Crystal record: InGa4Bi (P6/mmm)

The starting structure is a calculated one from the Alexandria database (agm003755599).

We optimised the atoms and lattice with plane-wave PBEsol in our DFT code, keeping the symmetry. For comparison we relaxed it with the machine-learned potential PET-OMat-S.

Computing times, on virtual CPUs of a shared AMD EPYC server
Method | k-points | One run
PBEsol (our DFT code) | 9×9×6 | 36 s on 1 CPU
r2SCAN (VASP) | 9×9×6 | not given
HSE06 (our DFT code) | 9×9×6 | 56 s on 8 CPUs
PET-OMat-S | n/a | under 1 s on 1 CPU
One run is the wall time to compute the 6-atom cell from scratch, at fixed geometry with those k-points, plus any analysis of its bands, orbitals and charges, which differs between methods.

PBEsol: This metal's shear constants change too much with the k-mesh or smearing to give. The density of states is a broadened average over interpolated bands, and can be 20% or more from the value at the Fermi level itself.

The crystal is hexagonal (P6/mmm). Its primitive cell in fractional coordinates:
a, b, c = 4.785, 4.785, 6.628 Å; α, β, γ = 90°, 90°, 120°
Ga 0.3333 0.6667 0.2378
Ga 0.6667 0.3333 0.7622
Ga 0.6667 0.3333 0.2378
Ga 0.3333 0.6667 0.7622
In 0 0 0
Bi 0 0 0.5

Property | Method and value
Formation energy (eV/atom) | PBEsol gives 0.076, PET-OMat-S gives 0.069
Volume per atom (Å³) | PBEsol gives 21.90, PET-OMat-S gives 23.40
Density of states at E_F (states/eV per atom) | PBEsol gives 0.34
Highest phonon at Γ (cm⁻¹) | PBEsol gives 133, PET-OMat-S gives 116

It has no band gap in PBEsol. It has none in HSE06 either. With 12×12×7 k-points in place of 9×9×6, PBEsol gives a density of states at E_F of 0.43 states/eV per atom. Local-orbital LDA in the program CP2K has no result, as it relaxes the parent to another structure. r2SCAN in the program GPAW has no result, as it relaxes the parent to another structure.

At 0 K, PBEsol finds it unstable against strain. In PBEsol it is unstable against its elements.